Relaxed structures: YVO4

One point defect at a time was put into YVO4: V vacancy; Y vacancy; H interstitial. The perfect cell has 36 atoms. Its lattice was held, and the atoms relaxed.

A neutral V vacancy in YVO4 (I41/amd), 36-atom cell, spin-polarized, relaxed in r2SCAN (VASP):
35
Lattice="-7.1306 0 0 0 -7.1306 0 3.5653 3.5653 9.4448" pbc="T T T"
V -3.554 -3.565 0.054
O -4.908 0 0.491
O -2.281 0 0.48
O -2.221 -3.565 1.133
O -4.871 -3.565 1.163
Y 0.002 -3.565 1.649
V -3.589 0 1.584
O -0.114 -6.024 2.012
O -0.114 -1.106 2.012
O -3.58 -5.822 2.693
O -3.58 -1.309 2.693
O -0.395 0 2.765
Y -3.597 -3.565 3.17
O -1.342 -3.565 3.628
O 1.265 -3.565 3.652
O 1.193 0 4.576
Y -3.933 0 4.727
V -0.056 -3.565 4.765
O -3.602 -4.881 5.199
O -3.602 -2.25 5.199
O -0.101 -4.869 5.862
O -0.101 -2.262 5.862
V -3.61 -3.565 6.279
Y 0.088 0 6.356
O -2.232 0 6.698
O 2.279 0 7.013
O -2.298 -3.565 7.384
O 2.203 -3.565 7.379
Y -0.054 -3.565 7.899
V -3.434 0 7.93
O -0.003 -1.323 8.423
O -0.003 1.323 8.423
O -3.437 -1.302 9.069
O -3.437 1.301 9.069
Y -3.586 -3.565 9.353

A neutral Y vacancy in YVO4 (I41/amd), 36-atom cell, spin-polarized, relaxed in r2SCAN (VASP):
{"group": "I-4m2", "cell": {"a": 7.131, "c": 18.89}, "sites": [["O", "8i", 0, 0.1838, 0.5581], ["O", "8i", 0, 0.1845, 0.2246], ["O", "8i", 0, 0.1943, 0.8856], ["O", "8i", 0, 0.313, 0.3579], ["O", "8i", 0, 0.3152, 0.6922], ["O", "8i", 0, 0.3187, 0.0256], ["V", "2b", 0, 0, 0.5], ["V", "2d", 0, 0.5, 0.75], ["V", "4e", 0, 0, 0.1671], ["V", "4f", 0, 0.5, 0.0827], ["Y", "2c", 0, 0.5, 0.25], ["Y", "4e", 0, 0, 0.334], ["Y", "4f", 0, 0.5, 0.5789]]}

A neutral Y vacancy in YVO4 (I41/amd), 36-atom cell, spin-polarized, relaxed in PBEsol (VASP):
{"group": "I-4m2", "cell": {"a": 7.108, "c": 18.738}, "sites": [["O", "8i", 0, 0.1842, 0.5585], ["O", "8i", 0, 0.1854, 0.2248], ["O", "8i", 0, 0.1972, 0.8848], ["O", "8i", 0, 0.3124, 0.3574], ["O", "8i", 0, 0.3141, 0.6922], ["O", "8i", 0, 0.3186, 0.0253], ["V", "2b", 0, 0, 0.5], ["V", "2d", 0, 0.5, 0.75], ["V", "4e", 0, 0, 0.1661], ["V", "4f", 0, 0.5, 0.0829], ["Y", "2c", 0, 0.5, 0.25], ["Y", "4e", 0, 0, 0.3333], ["Y", "4f", 0, 0.5, 0.5803]]}

A neutral H interstitial in YVO4 (I41/amd), 36-atom cell, spin-polarized, relaxed in r2SCAN (VASP):
37
Lattice="-7.1306 0 0 0 -7.1306 0 3.5653 3.5653 9.4448" pbc="T T T"
Y -0.009 -0.008 0.011
O -4.882 -6.932 0.519
O -2.246 -0.063 0.5
H -5.014 -4.968 0.952
O -4.92 -3.999 1.08
O -2.255 -3.507 1.214
Y -0.069 -3.538 1.611
V -3.558 -0.024 1.595
O -0.019 -5.8 2.07
O 0.055 -1.299 2.059
O -3.681 -1.38 2.626
O -3.483 -5.87 2.721
Y -3.534 -3.614 3.2
V 0.008 0.013 3.165
O 1.336 -3.557 3.598
O -1.303 -3.538 3.665
O -1.318 -0.032 4.242
O 1.324 0.044 4.254
V 0.041 -3.549 4.724
Y -3.566 -0.024 4.754
O -3.53 -4.898 5.228
O -3.566 -2.269 5.209
O 0.031 -4.861 5.805
O 0.054 -2.227 5.798
V -3.544 -3.576 6.319
Y -0.001 0.019 6.325
O -2.257 -0.048 6.781
O 2.265 0.046 6.797
O -2.236 -3.551 7.414
O 2.273 -3.59 7.411
Y 0.021 -3.494 7.858
V -3.555 -0.005 7.89
O 0.063 -1.281 8.262
O -0.07 1.383 8.297
O -3.62 -1.325 8.979
O -3.507 1.305 9.004
V 0.106 0.067 9.409

A neutral H interstitial in YVO4 (I41/amd), 36-atom cell, spin-polarized, relaxed in PBEsol (VASP):
37
Lattice="-7.1082 0 0 0 -7.1082 0 3.5541 3.5541 9.3688" pbc="T T T"
Y -0.011 -0.002 0.012
O -4.87 -6.84 0.514
O -2.241 -0.071 0.476
H -5.004 -5.019 0.927
O -4.914 -4.023 1.056
O -2.26 -3.48 1.18
Y -0.072 -3.528 1.59
V -3.543 -0.014 1.585
O -0.034 -5.776 2.043
O 0.063 -1.298 2.031
O -3.68 -1.375 2.611
O -3.443 -5.841 2.713
V 0.011 0.013 3.135
Y -3.526 -3.598 3.186
O 1.331 -3.551 3.557
O -1.302 -3.52 3.62
O -1.309 -0.038 4.221
O 1.326 0.056 4.225
V 0.039 -3.536 4.687
Y -3.549 -0.023 4.716
O -3.508 -4.885 5.181
O -3.554 -2.259 5.157
O 0.024 -4.843 5.782
O 0.056 -2.216 5.767
V -3.527 -3.563 6.272
Y 0.003 0.025 6.251
O -2.237 -0.06 6.727
O 2.252 0.059 6.73
O 2.262 -3.583 7.358
O -2.221 -3.534 7.374
Y 0.026 -3.496 7.798
V -3.546 0 7.826
O 0.11 -1.274 8.204
O -0.099 1.368 8.264
O -3.625 -1.318 8.917
O -3.488 1.307 8.942
V 0.077 0.039 9.334
